CaSn2Te3 (P-3m1)

The starting structure is a calculated one from the Open Quantum Materials Database.

How was it computed?
Our DFT code relaxed the cell in HSE06, with our DFT code's soft PAW datasets, plane waves to 420 eV, Gaussian smearing of 0.02 eV. That geometry also served for OFR2 (VASP). A copy was also relaxed with r2SCAN (our DFT code) and the machine-learned potential MACE-MPA-0.

Computing times, on virtual CPUs of a shared AMD EPYC server
Method | k-points | One run
HSE06 (our DFT code) | 7×7×3 | 44 s on 4 CPUs
HSE06 (VASP) | 4×4×2 | not given
r2SCAN (our DFT code) | 7×7×3 | 37 s on 1 CPU
OFR2 (VASP) | 7×7×3 | not given
r2SCAN+rVV10 (our DFT code) | 7×7×3 | 35 s on 1 CPU
TASK (VASP) | 7×7×3 | not given
MACE-MPA-0 | n/a | under 1 s on 1 CPU
One run is the wall time to compute the 6-atom cell from scratch, at fixed geometry with those k-points, plus any analysis of its bands, orbitals and charges, which differs between methods. Semilocal runs correct the energies, forces and stresses of HSE06 (VASP) for a coarse k-mesh, and a single run's time leaves them out.

Spin-orbit coupling is left out of the properties listed below, though the crystal holds Te. OFR2 is an orbital-free form of r2SCAN, made for metals, which takes the density's Laplacian in place of the kinetic energy density. OFR2 typically makes a semiconductor's gap 1.0 eV too narrow.

Where are the atoms?
data_CaSn2Te3
_symmetry_space_group_name_H-M 'P-3m1'
_symmetry_Int_Tables_number 164
_cell_length_a 4.513
_cell_length_b 4.513
_cell_length_c 11.107
_cell_angle_alpha 90
_cell_angle_beta 90
_cell_angle_gamma 120
loop_
_atom_site_label
_atom_site_fract_x
_atom_site_fract_y
_atom_site_fract_z
Ca1 0 0 0
Sn1 0.3333 0.6667 0.3352
Te1 0 0 0.5
Te2 0.6667 0.3333 0.1671

Ca has 6 Te at 3.20 Å; Sn has 6 Te at 3.18 to 3.21 Å.

What does the calculation predict?
Property | HSE06 | r2SCAN | MACE-MPA-0 | OFR2
Band gap (eV) | 0.95 | 0.81 | n/a | 0.72
Formation energy (eV/atom) | −0.761 | −0.780 | −0.734 | n/a
Volume per atom (Å³) | 32.65 | 32.80 | 33.26 | n/a
Bulk modulus (GPa) | n/a | n/a | 37 | n/a
Harmonic-mean electron mass (m_e) | n/a | 0.190 | n/a | 0.185
Harmonic-mean hole mass (m_e) | n/a | 0.13 | n/a | 0.14

In HSE06 the gap is direct; the valence edge is mainly Te p and Sn s; the conduction edge is mainly Sn p and Te s. TASK in the program VASP disagrees on the band gap, giving 1.30 eV.

What is known of its stability?
At 0 K, PBEsol in our DFT code finds no imaginary vibration at the zone centre.